Computed properties of HgMg2S2Se (Imm2)

This crystal was built from HgZn2S2Se (Imm2; itself made from ZnS by substitution) by replacing Zn by Mg.

PBEsol: plane-wave DFT (VASP), gave the structure
HSE06@PBE: hybrid DFT (GPAW), at the PBEsol geometry
SevenNet-0+D3(BJ): machine-learned potential, relaxed for itself
PBE: plane-wave DFT (GPAW), at the PBEsol geometry

Computing times, on virtual CPUs of a shared server
Method | k-points | One run
PBEsol (VASP) | 7×7×7 | not given
PBE (GPAW) | 7×7×7 | 9.7 min on 2 CPUs
HSE06@PBE (GPAW) | 4×4×4 | 11 min on 2 CPUs
SevenNet-0+D3(BJ) | n/a | under 1 s on 1 CPU
One run is the wall time to compute the 6-atom cell from scratch, at fixed geometry with those k-points, plus any analysis of its bands, orbitals and charges, which differs between methods.

Spin-orbit coupling is left out of the properties listed below, though the crystal holds Hg. The formation energy's elemental references include the S8 molecule.

data_HgMg2S2Se
_symmetry_space_group_name_H-M 'Imm2'
_symmetry_Int_Tables_number 44
_cell_length_a 4.135
_cell_length_b 12.316
_cell_length_c 5.782
_cell_angle_alpha 90
_cell_angle_beta 90
_cell_angle_gamma 90
loop_
_atom_site_label
_atom_site_fract_x
_atom_site_fract_y
_atom_site_fract_z
S1 0 0.1735 0.2606
Mg1 0 0.3257 0.9892
Se1 0 0.5 0.2331
Hg1 0 0 0.0173

Mg has 3 S at 2.44 to 2.45 and 1 Se at 2.57 Å; Hg has 2 S at 2.56 and 2 Se at 2.64 Å.

Property | Method and value
Band gap (eV) | PBEsol gives 1.28, HSE06@PBE gives 2.22, PBE gives 1.42
Formation energy (eV/atom) | PBEsol gives −0.959, SevenNet-0+D3(BJ) gives −0.997
Volume per atom (Å³) | PBEsol gives 24.54, SevenNet-0+D3(BJ) gives 24.55
Bulk modulus (GPa) | SevenNet-0+D3(BJ) gives 52
Harmonic-mean electron mass (m_e) | PBEsol gives 0.178

In PBEsol the gap is indirect; the valence edge is mainly Se p.

At 0 K, SevenNet-0+D3(BJ) finds no imaginary vibration in a supercell of 24 atoms.